Relaxed structures: Al2TaNbO8

One point defect at a time was put into Al2TaNbO8: O vacancy (site 2 of 8); O vacancy (site 7 of 8); Al vacancy (site 1 of 2). The perfect cell has 36 atoms. Its lattice was held, and the atoms relaxed.

A neutral O vacancy (site 2 of 8) in Al2TaNbO8 (Cm), 36-atom cell, relaxed in HSE06:
35
Lattice="1.958 -3.7739 -6.1381 -4.1023 1.8869 -6.1436 6.0603 5.6608 0.0055" pbc="T T T"
O -0.84 0.005 -11.049
Nb -1.336 -1.884 -10.833
O 1.258 0.123 -9.36
O 1.281 3.642 -9.352
O 4.595 3.795 -9.054
Ta 1.14 0.085 -7.568
Ta 1.145 3.689 -7.563
O 0.63 -1.852 -7.393
Al 4.761 -0.003 -7.236
Al -1.343 1.888 -7.231
Al 4.767 3.776 -7.22
O -0.929 0.052 -7.006
O 2.922 0.076 -6.995
O -3.154 1.885 -6.98
O 5.134 1.888 -7.011
O -0.926 3.719 -7.025
O 2.929 3.704 -6.979
O 4.858 -0.018 -5.301
O 1.007 0.06 -5.319
O 7.055 1.887 -5.298
O 1.003 3.715 -5.319
O 4.868 3.782 -5.261
O -1.213 1.897 -5.246
Al -0.833 0.018 -5.03
Al 5.227 1.868 -5.025
Al -0.837 3.773 -5.038
O 3.313 1.885 -4.86
O 3.267 5.658 -4.89
Nb 2.777 0.005 -4.698
Nb 2.779 3.767 -4.699
O -0.685 0.003 -3.224
O 2.646 -0.01 -2.921
O 2.633 3.763 -2.926
Ta 5.221 5.661 -1.423
O 4.732 3.74 -1.258

A neutral O vacancy (site 2 of 8) in Al2TaNbO8 (Cm), 36-atom cell, relaxed in PBEsol:
35
Lattice="1.9696 -3.7747 -6.1545 -4.1069 1.8873 -6.1537 6.0766 5.662 -0.0008" pbc="T T T"
O -0.828 0.006 -11.084
Nb -1.323 -1.885 -10.866
O 1.264 0.129 -9.38
O 1.292 3.637 -9.37
O 4.62 3.794 -9.078
Ta 1.143 0.074 -7.58
Ta 1.149 3.702 -7.574
O 0.644 -1.852 -7.406
Al 4.776 0 -7.257
Al -1.319 1.888 -7.249
Al 4.783 3.774 -7.242
O -0.937 0.039 -7.023
O 2.932 0.092 -7.012
O -3.149 1.885 -6.994
O 5.152 1.889 -7.035
O -0.933 3.733 -7.041
O 2.94 3.691 -6.995
O 4.884 -0.014 -5.314
O 1.009 0.065 -5.34
O -1.201 1.897 -5.255
O 7.08 1.887 -5.322
O 1.007 3.712 -5.336
O 4.896 3.78 -5.273
Al -0.832 0.015 -5.041
Al 5.248 1.869 -5.04
Al -0.836 3.777 -5.048
O 3.33 1.886 -4.878
O 3.286 5.658 -4.913
Nb 2.789 0.006 -4.72
Nb 2.791 3.767 -4.718
O -0.684 0.002 -3.229
O 2.655 -0.011 -2.93
O 2.641 3.766 -2.931
Ta 5.241 5.662 -1.426
O 4.751 3.74 -1.262

A neutral O vacancy (site 2 of 8) in Al2TaNbO8 (Cm), 36-atom cell, relaxed in r2SCAN:
35
Lattice="1.9718 -3.773 -6.1658 -4.0978 1.8865 -6.1607 6.0695 5.6595 -0.0051" pbc="T T T"
O -0.816 0.005 -11.098
Nb -1.321 -1.884 -10.869
O 1.274 0.123 -9.403
O 1.299 3.64 -9.395
O 4.617 3.796 -9.087
Ta 1.155 0.083 -7.605
Ta 1.161 3.691 -7.6
O 0.644 -1.851 -7.42
Al 4.78 -0.004 -7.269
Al -1.335 1.887 -7.256
Al 4.785 3.776 -7.253
O -0.921 3.718 -7.052
O -0.925 0.052 -7.032
O 2.939 0.078 -7.029
O -3.147 1.884 -7.004
O 5.148 1.888 -7.049
O 2.947 3.701 -7.012
O 4.887 -0.018 -5.332
O 1.011 0.064 -5.344
O -1.196 1.896 -5.265
O 7.07 1.886 -5.333
O 1.008 3.711 -5.344
O 4.897 3.782 -5.291
Al 5.246 1.868 -5.056
Al -0.828 3.772 -5.058
Al -0.824 0.018 -5.05
O 3.333 1.885 -4.889
O 3.287 5.657 -4.919
Nb 2.787 0.005 -4.717
Nb 2.788 3.766 -4.717
O -0.683 0.003 -3.239
O 2.654 -0.011 -2.927
O 2.64 3.762 -2.931
Ta 5.232 5.66 -1.443
O 4.741 3.739 -1.27

A neutral O vacancy (site 7 of 8) in Al2TaNbO8 (Cm), 36-atom cell, relaxed in HSE06:
35
Lattice="1.958 -3.7739 -6.1381 -4.1023 1.8869 -6.1436 6.0603 5.6608 0.0055" pbc="T T T"
O -0.815 0.006 -11.018
Nb -1.334 -1.889 -10.848
O 1.29 0.015 -9.365
O 1.274 3.771 -9.361
O 4.601 3.769 -9.06
Ta 1.147 0.006 -7.57
Ta 1.146 3.768 -7.565
O 0.634 -1.877 -7.4
O 0.634 1.886 -7.386
Al 4.762 -0.035 -7.223
Al -1.338 1.89 -7.225
Al 4.761 3.809 -7.232
O -0.941 0.01 -7.016
O 2.934 0.014 -6.984
O -0.939 3.766 -7.008
O 2.935 3.752 -6.988
O -3.153 1.896 -6.943
O 1.004 -0.004 -5.308
O 4.864 0.012 -5.281
O -1.196 1.888 -5.265
O 7.052 1.892 -5.296
O 1.009 3.772 -5.311
O 4.862 3.76 -5.289
Al -0.839 0.009 -5.037
Al 5.238 1.886 -5.021
Al -0.832 3.764 -5.033
O 3.288 1.885 -4.899
O 3.276 5.656 -4.901
Nb 2.776 0.003 -4.692
Nb 2.781 3.771 -4.696
O -0.736 -0.013 -3.235
O 2.628 0.012 -2.917
O 2.651 3.767 -2.917
Ta 5.203 5.66 -1.43
O 4.741 3.764 -1.242

A neutral O vacancy (site 7 of 8) in Al2TaNbO8 (Cm), 36-atom cell, relaxed in PBEsol:
35
Lattice="1.9696 -3.7747 -6.1545 -4.1069 1.8873 -6.1537 6.0766 5.662 -0.0008" pbc="T T T"
O -0.803 0.003 -11.05
Nb -1.326 -1.89 -10.876
O 1.299 0.013 -9.387
O 1.288 3.774 -9.381
O 4.622 3.76 -9.08
Ta 1.153 0.004 -7.583
Ta 1.152 3.771 -7.577
O 0.645 -1.884 -7.411
O 0.64 1.887 -7.397
Al 4.779 3.797 -7.251
Al 4.78 -0.023 -7.244
Al -1.328 1.891 -7.243
O -0.943 0.005 -7.036
O 2.946 0.017 -7
O -3.152 1.897 -6.961
O 2.947 3.749 -7.002
O -0.941 3.772 -7.027
O 1.007 -0.008 -5.326
O 4.888 0.013 -5.294
O -1.186 1.888 -5.277
O 7.074 1.891 -5.322
O 1.012 3.778 -5.325
O 4.888 3.76 -5.303
Al -0.836 0.008 -5.053
Al 5.256 1.887 -5.038
Al -0.831 3.767 -5.045
O 3.304 1.886 -4.918
O 3.297 5.659 -4.926
Nb 2.788 0.003 -4.714
Nb 2.793 3.772 -4.716
O -0.73 -0.013 -3.242
O 2.638 0.012 -2.924
O 2.664 3.777 -2.922
Ta 5.23 5.661 -1.437
O 4.757 3.771 -1.242

A neutral O vacancy (site 7 of 8) in Al2TaNbO8 (Cm), 36-atom cell, relaxed in r2SCAN:
35
Lattice="1.9718 -3.773 -6.1658 -4.0978 1.8865 -6.1607 6.0695 5.6595 -0.0051" pbc="T T T"
O -0.789 0.006 -11.063
Nb -1.322 -1.888 -10.885
O 1.308 0.018 -9.408
O 1.293 3.77 -9.401
O 4.62 3.766 -9.094
Ta 1.163 0.006 -7.608
Ta 1.162 3.767 -7.6
O 0.647 -1.878 -7.431
O 0.647 1.886 -7.412
Al 4.781 -0.038 -7.257
Al 4.779 3.811 -7.267
Al -1.327 1.89 -7.248
O -0.938 0.01 -7.043
O 2.951 0.014 -7.019
O -3.145 1.896 -6.966
O -0.936 3.765 -7.034
O 2.952 3.751 -7.021
O 1.008 -0.007 -5.334
O 4.891 0.015 -5.314
O -1.178 1.887 -5.285
O 7.063 1.892 -5.333
O 1.013 3.774 -5.334
O 4.889 3.756 -5.323
Al -0.829 0.01 -5.059
Al -0.823 3.763 -5.053
Al 5.255 1.886 -5.046
O 3.308 1.884 -4.925
O 3.298 5.655 -4.931
Nb 2.784 0.003 -4.71
Nb 2.79 3.77 -4.714
O -0.728 -0.016 -3.253
O 2.634 0.013 -2.922
O 2.659 3.767 -2.922
Ta 5.218 5.658 -1.454
O 4.75 3.764 -1.252
